Relaxed structures: Ni5MgAs

In Ni5MgAs, every Mg atom was replaced by Ga or In. Each began in the structure of Ni5MgAs, and the atoms and the lattice relaxed within its symmetry.

Ni5MgAs (P4/mmm), relaxed in rMS-RPBEl (VASP):
{"group": "P4/mmm", "cell": {"a": 3.651, "c": 6.514}, "sites": [["As", "1b", 0, 0, 0.5], ["Mg", "1c", 0.5, 0.5, 0], ["Ni", "1a", 0, 0, 0], ["Ni", "4i", 0, 0.5, 0.2813]]}

Ni5MgAs (P4/mmm), relaxed in LDA (SIESTA):
{"group": "P4/mmm", "cell": {"a": 3.568, "c": 6.452}, "sites": [["As", "1b", 0, 0, 0.5], ["Mg", "1c", 0.5, 0.5, 0], ["Ni", "1a", 0, 0, 0], ["Ni", "4i", 0, 0.5, 0.2756]]}

Ni5GaAs (P4/mmm), relaxed in rMS-RPBEl (VASP):
{"group": "P4/mmm", "cell": {"a": 3.626, "c": 6.357}, "sites": [["As", "1b", 0, 0, 0.5], ["Ga", "1c", 0.5, 0.5, 0], ["Ni", "1a", 0, 0, 0], ["Ni", "4i", 0, 0.5, 0.2714]]}

Ni5GaAs (P4/mmm), relaxed in LDA (SIESTA):
{"group": "P4/mmm", "cell": {"a": 3.565, "c": 6.312}, "sites": [["As", "1b", 0, 0, 0.5], ["Ga", "1c", 0.5, 0.5, 0], ["Ni", "1a", 0, 0, 0], ["Ni", "4i", 0, 0.5, 0.2681]]}

Ni5InAs (P4/mmm), relaxed in PBEsol (Quantum ESPRESSO):
{"group": "P4/mmm", "cell": {"a": 3.709, "c": 6.45}, "sites": [["As", "1b", 0, 0, 0.5], ["In", "1c", 0.5, 0.5, 0], ["Ni", "1a", 0, 0, 0], ["Ni", "4i", 0, 0.5, 0.2858]]}

Ni5InAs (P4/mmm), relaxed in rMS-RPBEl (VASP):
{"group": "P4/mmm", "cell": {"a": 3.73, "c": 6.469}, "sites": [["As", "1b", 0, 0, 0.5], ["In", "1c", 0.5, 0.5, 0], ["Ni", "1a", 0, 0, 0], ["Ni", "4i", 0, 0.5, 0.2863]]}

Ni5InAs (P4/mmm), relaxed in LDA (SIESTA):
{"group": "P4/mmm", "cell": {"a": 3.674, "c": 6.37}, "sites": [["As", "1b", 0, 0, 0.5], ["In", "1c", 0.5, 0.5, 0], ["Ni", "1a", 0, 0, 0], ["Ni", "4i", 0, 0.5, 0.2846]]}

Ni5GaAs (P4/mmm), held on the lattice of Ni5MgAs, relaxed in r2SCAN (VASP):
{"group": "P4/mmm", "cell": {"a": 3.634, "c": 6.521}, "sites": [["As", "1b", 0, 0, 0.5], ["Ga", "1c", 0.5, 0.5, 0], ["Ni", "1a", 0, 0, 0], ["Ni", "4i", 0, 0.5, 0.2704]]}

Ni5GaAs (P4/mmm), held on the lattice of Ni5MgAs, relaxed in PBEsol (Quantum ESPRESSO):
{"group": "P4/mmm", "cell": {"a": 3.63, "c": 6.499}, "sites": [["As", "1b", 0, 0, 0.5], ["Ga", "1c", 0.5, 0.5, 0], ["Ni", "1a", 0, 0, 0], ["Ni", "4i", 0, 0.5, 0.2702]]}

Ni5GaAs (P4/mmm), held on the lattice of Ni5MgAs, relaxed in rMS-RPBEl (VASP):
{"group": "P4/mmm", "cell": {"a": 3.651, "c": 6.515}, "sites": [["As", "1b", 0, 0, 0.5], ["Ga", "1c", 0.5, 0.5, 0], ["Ni", "1a", 0, 0, 0], ["Ni", "4i", 0, 0.5, 0.2711]]}

Ni5GaAs (P4/mmm), held on the lattice of Ni5MgAs, relaxed in LDA (SIESTA):
{"group": "P4/mmm", "cell": {"a": 3.568, "c": 6.451}, "sites": [["As", "1b", 0, 0, 0.5], ["Ga", "1c", 0.5, 0.5, 0], ["Ni", "1a", 0, 0, 0], ["Ni", "4i", 0, 0.5, 0.2672]]}
